Monoclinic Mg6SeSTe4 from first principles

Mg6SeSTe4 was modelled from Cd3SeTe2 (Immm; itself made from CdTe by substitution) by replacing Cd by Mg, then replacing 50% of the Se by S in an ordered pattern.

How was it computed?
We optimised the atoms and lattice with plane-wave PBEsol in VASP, keeping the symmetry. We then ran the hybrid PBEsol0 (VASP) on the result. For comparison we relaxed it with the machine-learned potential PET-MAD-S 1.6.

Computing times, on virtual CPUs of a shared server
Method | k-points | One run
PBEsol (VASP) | 4×4×4 | not given
r2SCAN (GPAW) | 4×4×4 | 3.3 min on 8 CPUs
PBEsol0 (VASP) | 2×2×2 | not given
PET-MAD-S 1.6 | n/a | under 1 s on 1 CPU
One run is the wall time to compute the 12-atom cell from scratch, at fixed geometry with those k-points, plus any analysis of its bands, orbitals and charges, which differs between methods.

Spin-orbit coupling is left out of the properties listed below, though the crystal holds Te. The formation energy's elemental references include the S8 molecule.

What does the calculation predict?
Property | PBEsol | PBEsol0 | PET-MAD-S 1.6
Band gap (eV) | 0.41 | 1.79 | n/a
Formation energy (eV/atom) | −0.970 | n/a | −1.149
Volume per atom (Å³) | 23.40 | n/a | 23.87
Bulk modulus (GPa) | 55 | n/a | 52
Harmonic-mean hole mass (m_e) | 0.46 | n/a | n/a

In PBEsol the gap is direct in this ordered cell; the valence edge is mainly Te p; the conduction edge is mainly Mg s.

What is known of its stability?
At 0 K, PBEsol finds no imaginary vibration at the zone centre, though PET-MAD-S 1.6 finds it unstable, with imaginary vibration at the zone centre (down to 64i cm⁻¹).

Where are the atoms?
data_Mg6SeSTe4
_symmetry_space_group_name_H-M 'C2/m'
_symmetry_Int_Tables_number 12
_cell_length_a 7.002
_cell_length_b 12.179
_cell_length_c 6.998
_cell_angle_alpha 90
_cell_angle_beta 109.79
_cell_angle_gamma 90
loop_
_atom_site_label
_atom_site_fract_x
_atom_site_fract_y
_atom_site_fract_z
S1 0 0 0.5
Se1 0 0.5 0
Mg1 0.2415 0 0.2528
Mg2 0.2572 0.3539 0.2553
Te1 0 0.3308 0.5
Te2 0 0.1704 0